Relaxed structures: ZrSiO4

The outermost plane of O on both faces of a (110) film of ZrSiO4 was replaced by S or Se. The film has 24 atoms in its cell. They relaxed, at the in-plane lattice that an earlier step gave it.

A (110) film of ZrSiO4, about 9 Å thick, relaxed in PBEsol (VASP):
24
Lattice="5.553 -0.003 0 -2.3315 5.0399 0 0 0 21.7468" pbc="T T F"
O 1.225 0.777 6.422
O 1.997 4.26 6.422
Si 0 0 7.217
Zr 1.611 2.518 7.457
O -0.288 1.358 8.168
O 3.51 3.679 8.168
O 2.614 1.385 8.863
O 0.608 3.652 8.863
Si 2.777 -0.002 9.723
Zr -1.166 2.52 9.69
O 4.078 0.449 10.587
O -0.857 4.588 10.587
O 0.309 2.068 11.16
O 2.913 2.969 11.16
Si 1.611 2.518 12.024
Zr 0 0 12.057
O 1.774 1.132 12.884
O 1.448 3.905 12.884
O 4.675 1.159 13.579
O -1.454 3.878 13.579
Zr 2.777 -0.002 14.29
Si -1.166 2.52 14.53
O 3.162 1.74 15.325
O 0.059 3.297 15.325

A (110) film of ZrSiO4, about 9 Å thick, with S for the outermost O, relaxed in PBEsol (VASP):
24
Lattice="5.553 -0.003 0 -2.3315 5.0399 0 0 0 21.8876" pbc="T T F"
S 1.462 0.754 5.892
S 1.76 4.283 5.892
Si 0 0 7.185
Zr 1.611 2.518 7.576
O -0.177 1.343 8.195
O 3.399 3.694 8.195
O 2.685 1.369 8.942
O 0.537 3.668 8.942
Zr -1.166 2.52 9.732
Si 2.777 -0.002 9.826
O 4.098 0.429 10.673
O -0.876 4.608 10.673
O 0.289 2.088 11.215
O 2.932 2.949 11.215
Si 1.611 2.518 12.062
Zr 0 0 12.156
O 1.702 1.148 12.945
O 1.519 3.889 12.945
O 4.564 1.174 13.693
O -1.343 3.863 13.693
Zr 2.777 -0.002 14.312
Si -1.166 2.52 14.703
S 2.925 1.763 15.995
S 0.296 3.274 15.995

A (110) film of ZrSiO4, about 9 Å thick, with Se for the outermost O, relaxed in PBEsol (VASP):
24
Lattice="5.553 -0.003 0 -2.3315 5.0399 0 0 0 21.8876" pbc="T T F"
Se 1.481 0.808 5.704
Se 1.741 4.228 5.704
Si 0 0 7.172
Zr 1.611 2.518 7.586
O -0.161 1.336 8.194
O 3.383 3.701 8.194
O 2.7 1.359 8.934
O 0.522 3.677 8.934
Zr -1.166 2.52 9.727
Si 2.777 -0.002 9.831
O 4.098 0.425 10.679
O -0.877 4.612 10.679
O 0.289 2.092 11.208
O 2.932 2.945 11.208
Si 1.611 2.518 12.056
Zr 0 0 12.16
O 1.687 1.158 12.953
O 1.534 3.879 12.953
O 4.548 1.181 13.693
O -1.327 3.856 13.693
Zr 2.777 -0.002 14.302
Si -1.166 2.52 14.716
Se 2.906 1.709 16.184
Se 0.315 3.328 16.184
